Relaxed structures: Pb4SSeTe2

The S and Te atoms of Pb4SSeTe2 were arranged in different patterns on the sites that they share. All patterns used one cell of 16 atoms with 6 of these sites, and the atoms and the lattice relaxed.

Pb4SSeTe2 (Cmmm), relaxed in HSE06 (VASP):
{"group": "Cmmm", "cell": {"a": 8.926, "b": 12.637, "c": 4.468}, "sites": [["Pb", "4g", 0.2472, 0.5, 0], ["Pb", "4j", 0, 0.2577, 0.5], ["S", "2c", 0, 0.5, 0.5], ["Se", "2d", 0, 0, 0.5], ["Te", "4e", 0.25, 0.25, 0]]}

Pb4SSeTe2 (Cmmm), relaxed in PBEsol (VASP):
{"group": "Cmmm", "cell": {"a": 8.826, "b": 12.495, "c": 4.415}, "sites": [["Pb", "4g", 0.2445, 0.5, 0], ["Pb", "4j", 0, 0.2556, 0.5], ["S", "2c", 0, 0.5, 0.5], ["Se", "2d", 0, 0, 0.5], ["Te", "4e", 0.25, 0.25, 0]]}

Pb4SSeTe2 (Imma), Imma order with 62% unlike pairs, unstable to distortion according to a learned potential, relaxed in PBEsol (VASP):
{"group": "Imma", "cell": {"a": 8.824, "b": 12.475, "c": 8.824}, "sites": [["Pb", "4e", 0, 0.25, 0.5103], ["Pb", "4e", 0, 0.25, 0.9881], ["Pb", "8g", 0.25, 0.0055, 0.75], ["S", "4b", 0, 0, 0.5], ["Se", "4d", 0.25, 0.25, 0.75], ["Te", "4a", 0, 0, 0], ["Te", "4c", 0.25, 0.25, 0.25]]}

Pb4SSeTe2 (Imma), Imma order with 62% unlike pairs, unstable to distortion according to a learned potential, relaxed in r2SCAN (VASP):
{"group": "Imma", "cell": {"a": 8.946, "b": 12.646, "c": 8.941}, "sites": [["Pb", "4e", 0, 0.25, 0.5099], ["Pb", "4e", 0, 0.25, 0.9883], ["Pb", "8g", 0.25, 0.0053, 0.75], ["S", "4b", 0, 0, 0.5], ["Se", "4d", 0.25, 0.25, 0.75], ["Te", "4a", 0, 0, 0], ["Te", "4c", 0.25, 0.25, 0.25]]}

Pb4SSeTe2 (P2/m), relaxed in HSE06 (VASP):
{"group": "P2/m", "cell": {"a": 7.701, "b": 4.447, "c": 7.702, "beta": 109.45}, "sites": [["Pb", "2m", 0.2305, 0, 0.2483], ["Pb", "2n", 0.2284, 0.5, 0.7386], ["S", "1c", 0, 0, 0.5], ["Se", "1b", 0, 0.5, 0], ["Te", "1d", 0.5, 0, 0], ["Te", "1h", 0.5, 0.5, 0.5]]}

Pb4SSeTe2 (Imma), Imma order with 46% unlike pairs, relaxed in HSE06 (VASP):
{"group": "Imma", "cell": {"a": 8.892, "b": 8.897, "c": 12.575}, "sites": [["Pb", "8h", 0, 0.0165, 0.2449], ["Pb", "8i", 0.2394, 0.25, 0.0089], ["S", "4c", 0.25, 0.25, 0.25], ["Se", "4a", 0, 0, 0], ["Te", "4b", 0, 0, 0.5], ["Te", "4d", 0.25, 0.25, 0.75]]}

Pb4SSeTe2 (Imma), Imma order with 46% unlike pairs, relaxed in PBEsol (VASP):
{"group": "Imma", "cell": {"a": 8.797, "b": 8.797, "c": 12.438}, "sites": [["Pb", "8h", 0, 0.0175, 0.7554], ["Pb", "8i", 0.2389, 0.25, 0.9907], ["S", "4d", 0.25, 0.25, 0.75], ["Se", "4a", 0, 0, 0], ["Te", "4b", 0, 0, 0.5], ["Te", "4c", 0.25, 0.25, 0.25]]}

Pb4SSeTe2 (Imma), Imma order with 46% unlike pairs, relaxed in r2SCAN (VASP):
{"group": "Imma", "cell": {"a": 8.913, "b": 8.916, "c": 12.606}, "sites": [["Pb", "8h", 0, 0.0108, 0.759], ["Pb", "8i", 0.2332, 0.25, 0.9948], ["S", "4a", 0, 0, 0], ["Se", "4d", 0.25, 0.25, 0.75], ["Te", "4b", 0, 0, 0.5], ["Te", "4c", 0.25, 0.25, 0.25]]}
